Relaxed structures: TaRuFeAl

One point defect at a time was put into TaRuFeAl: Fe vacancy; Al-on-Fe antisite; Fe-on-Ta antisite. The perfect cell has 32 atoms. Its lattice was held, and the atoms relaxed.

A neutral Fe vacancy in TaRuFeAl (F-43m), 32-atom cell, spin-polarized, relaxed in r2SCAN:
{"group": "F-43m", "cell": {"a": 12.046}, "sites": [["Al", "16e", 0.1244, 0.1244, 0.3756], ["Al", "16e", 0.1257, 0.1257, 0.8743], ["Fe", "4c", 0.25, 0.25, 0.25], ["Fe", "24f", 0, 0, 0.2505], ["Ru", "4a", 0, 0, 0], ["Ru", "4b", 0, 0, 0.5], ["Ru", "24g", 0.001, 0.25, 0.25], ["Ta", "16e", 0.125, 0.125, 0.125], ["Ta", "16e", 0.1271, 0.1271, 0.6271]]}

A neutral Fe vacancy in TaRuFeAl (F-43m), 32-atom cell, spin-polarized, relaxed in PBEsol (doubtful):
{"group": "F-43m", "cell": {"a": 12.001}, "sites": [["Al", "16e", 0.1246, 0.1246, 0.3754], ["Al", "16e", 0.1264, 0.1264, 0.8736], ["Fe", "4c", 0.25, 0.25, 0.25], ["Fe", "24f", 0, 0, 0.2504], ["Ru", "4a", 0, 0, 0], ["Ru", "4b", 0, 0, 0.5], ["Ru", "24g", 0.0011, 0.25, 0.25], ["Ta", "16e", 0.1251, 0.1251, 0.1251], ["Ta", "16e", 0.127, 0.127, 0.627]]}

A neutral Fe vacancy in TaRuFeAl (F-43m), 32-atom cell, spin-polarized, relaxed in r2SCAN+rVV10:
{"group": "F-43m", "cell": {"a": 12.019}, "sites": [["Al", "16e", 0.1244, 0.1244, 0.3756], ["Al", "16e", 0.1258, 0.1258, 0.8742], ["Fe", "4c", 0.25, 0.25, 0.25], ["Fe", "24f", 0, 0, 0.2505], ["Ru", "4a", 0, 0, 0], ["Ru", "4b", 0, 0, 0.5], ["Ru", "24g", 0.001, 0.25, 0.25], ["Ta", "16e", 0.125, 0.125, 0.125], ["Ta", "16e", 0.1271, 0.1271, 0.6271]]}

A neutral Al-on-Fe antisite in TaRuFeAl (F-43m), 32-atom cell, spin-polarized, relaxed in r2SCAN:
{"group": "F-43m", "cell": {"a": 12.046}, "sites": [["Al", "4d", 0.25, 0.25, 0.75], ["Al", "16e", 0.1222, 0.1222, 0.8778], ["Al", "16e", 0.1262, 0.1262, 0.3738], ["Fe", "4c", 0.25, 0.25, 0.25], ["Fe", "24f", 0, 0, 0.2499], ["Ru", "4a", 0, 0, 0], ["Ru", "4b", 0, 0, 0.5], ["Ru", "24g", 0.0024, 0.25, 0.75], ["Ta", "16e", 0.1221, 0.1221, 0.6221], ["Ta", "16e", 0.1255, 0.1255, 0.1255]]}

A neutral Al-on-Fe antisite in TaRuFeAl (F-43m), 32-atom cell, spin-polarized, relaxed in PBEsol (doubtful):
{"group": "F-43m", "cell": {"a": 12.001}, "sites": [["Al", "4d", 0.25, 0.25, 0.75], ["Al", "16e", 0.122, 0.122, 0.878], ["Al", "16e", 0.1263, 0.1263, 0.3737], ["Fe", "4c", 0.25, 0.25, 0.25], ["Fe", "24f", 0, 0, 0.25], ["Ru", "4a", 0, 0, 0], ["Ru", "4b", 0, 0, 0.5], ["Ru", "24g", 0.0026, 0.25, 0.75], ["Ta", "16e", 0.1219, 0.1219, 0.6219], ["Ta", "16e", 0.1255, 0.1255, 0.1255]]}

A neutral Al-on-Fe antisite in TaRuFeAl (F-43m), 32-atom cell, spin-polarized, relaxed in r2SCAN+rVV10:
{"group": "F-43m", "cell": {"a": 12.019}, "sites": [["Al", "4d", 0.25, 0.25, 0.75], ["Al", "16e", 0.1222, 0.1222, 0.8778], ["Al", "16e", 0.1262, 0.1262, 0.3738], ["Fe", "4c", 0.25, 0.25, 0.25], ["Fe", "24f", 0, 0, 0.2499], ["Ru", "4a", 0, 0, 0], ["Ru", "4b", 0, 0, 0.5], ["Ru", "24g", 0.0024, 0.25, 0.75], ["Ta", "16e", 0.1221, 0.1221, 0.6221], ["Ta", "16e", 0.1255, 0.1255, 0.1255]]}

A neutral Fe-on-Ta antisite in TaRuFeAl (F-43m), 32-atom cell, spin-polarized, relaxed in r2SCAN:
{"group": "F-43m", "cell": {"a": 12.046}, "sites": [["Al", "4c", 0.25, 0.25, 0.25], ["Al", "4d", 0.25, 0.25, 0.75], ["Al", "24f", 0, 0, 0.2485], ["Fe", "4a", 0, 0, 0], ["Fe", "16e", 0.1238, 0.1238, 0.1238], ["Fe", "16e", 0.1248, 0.1248, 0.6248], ["Ru", "16e", 0.1231, 0.1231, 0.8769], ["Ru", "16e", 0.1248, 0.1248, 0.3752], ["Ta", "4b", 0, 0, 0.5], ["Ta", "24g", 0.0003, 0.25, 0.75]]}

A neutral Fe-on-Ta antisite in TaRuFeAl (F-43m), 32-atom cell, spin-polarized, relaxed in PBEsol:
{"group": "F-43m", "cell": {"a": 12.001}, "sites": [["Al", "4c", 0.25, 0.25, 0.25], ["Al", "4d", 0.25, 0.25, 0.75], ["Al", "24f", 0, 0, 0.2484], ["Fe", "4a", 0, 0, 0], ["Fe", "16e", 0.1232, 0.1232, 0.1232], ["Fe", "16e", 0.1248, 0.1248, 0.6248], ["Ru", "16e", 0.1228, 0.1228, 0.8772], ["Ru", "16e", 0.1249, 0.1249, 0.3751], ["Ta", "4b", 0, 0, 0.5], ["Ta", "24g", 0.0005, 0.25, 0.75]]}

A neutral Fe-on-Ta antisite in TaRuFeAl (F-43m), 32-atom cell, spin-polarized, relaxed in r2SCAN+rVV10:
{"group": "F-43m", "cell": {"a": 12.019}, "sites": [["Al", "4c", 0.25, 0.25, 0.25], ["Al", "4d", 0.25, 0.25, 0.75], ["Al", "24f", 0, 0, 0.2485], ["Fe", "4a", 0, 0, 0], ["Fe", "16e", 0.1237, 0.1237, 0.1237], ["Fe", "16e", 0.1248, 0.1248, 0.6248], ["Ru", "16e", 0.1231, 0.1231, 0.8769], ["Ru", "16e", 0.1248, 0.1248, 0.3752], ["Ta", "4b", 0, 0, 0.5], ["Ta", "24g", 0.0004, 0.25, 0.75]]}
